Computed properties of ZrMnNi4Te6 (Pm)

ZrMnNi4Te6 was derived from TiNi2Te3 (P21/m) by replacing 50% of the Ti by Zr in an ordered pattern, then replacing Ti by Mn.

How was it computed?
VASP relaxed the cell in r2SCAN+rVV10, with PBE PAW potentials (Mn_pv, Ni, Zr_sv, Te), a 500 eV cutoff, Gaussian smearing of 0.1 eV. A copy was also relaxed with rev-vdW-DF2 (VASP).

Computing times, on virtual CPUs of a shared Intel Xeon server
Method | k-points | One run
r2SCAN+rVV10 (VASP) | 4×8×3 | not given
rev-vdW-DF2 (VASP) | 4×8×3 | not given
PBEsol+DMFT (w2dynamics) | 10×6×4 | 25 min on 16 CPUs
One run is the wall time to compute the 12-atom cell from scratch, at fixed geometry with those k-points, plus any analysis of its bands, orbitals and charges, which differs between methods. DMFT's k-points and times are for primitive cells, which can have fewer atoms, and one run covers its bands and all the iterations of its loop.

r2SCAN+rVV10 tends to overstate a metal's moments. The formation energy's elemental references include antiferromagnetic fcc Mn. The density of states is a broadened average over interpolated bands, and can be 20% or more from the value at the Fermi level itself. The spins were started parallel, and another order may lie lower.

Where are the atoms?
The crystal is monoclinic (Pm). Its primitive cell in extended XYZ format, in Å:
12
Lattice="7.3918 0 0.2111 0 3.8727 0 -2.9516 0 9.7201" pbc="T T T"
Zr -0.546 2.905 6.841
Mn 5.009 0.968 3.111
Ni -0.978 2.905 4.152
Ni 5.373 0.968 5.754
Ni 4.063 2.905 0.93
Ni 0.363 0.968 8.963
Te 1.882 2.905 8.277
Te 2.691 0.968 1.714
Te 3.952 2.905 5.039
Te 0.513 0.968 4.792
Te 6.443 2.905 1.837
Te -2.124 0.968 8.177

What does the calculation predict?
Property | Method and value
Formation energy (eV/atom) | rev-vdW-DF2 gives −0.345
Spin moment per atom (μB) | rev-vdW-DF2 gives 0.14
Volume per atom (Å³) | rev-vdW-DF2 gives 22.50
Density of states within 0.4 eV of E_F (states/eV per atom) | rev-vdW-DF2 gives 0.78

The hybrid M06-SX in the program VASP has no result, as it failed a test of convergence. The hybrid HSE06 in the program VASP has no result, as it failed a test of convergence. Dynamical mean-field theory (PBEsol+DMFT in w2dynamics; U = 6 eV and J = 0.76 eV on Mn d; U = 8.5 eV and J = 0.93 eV on Ni d; a static U of 2 eV on Te p) describes the paramagnet at 600 K. Such results depend on U and J, and some true Mott insulators stay metals. The paramagnet is a metal whose carriers scatter off the localised d electrons of Mn, so no mass enhancement is given. It has unscreened d moments of up to 3.5 μB.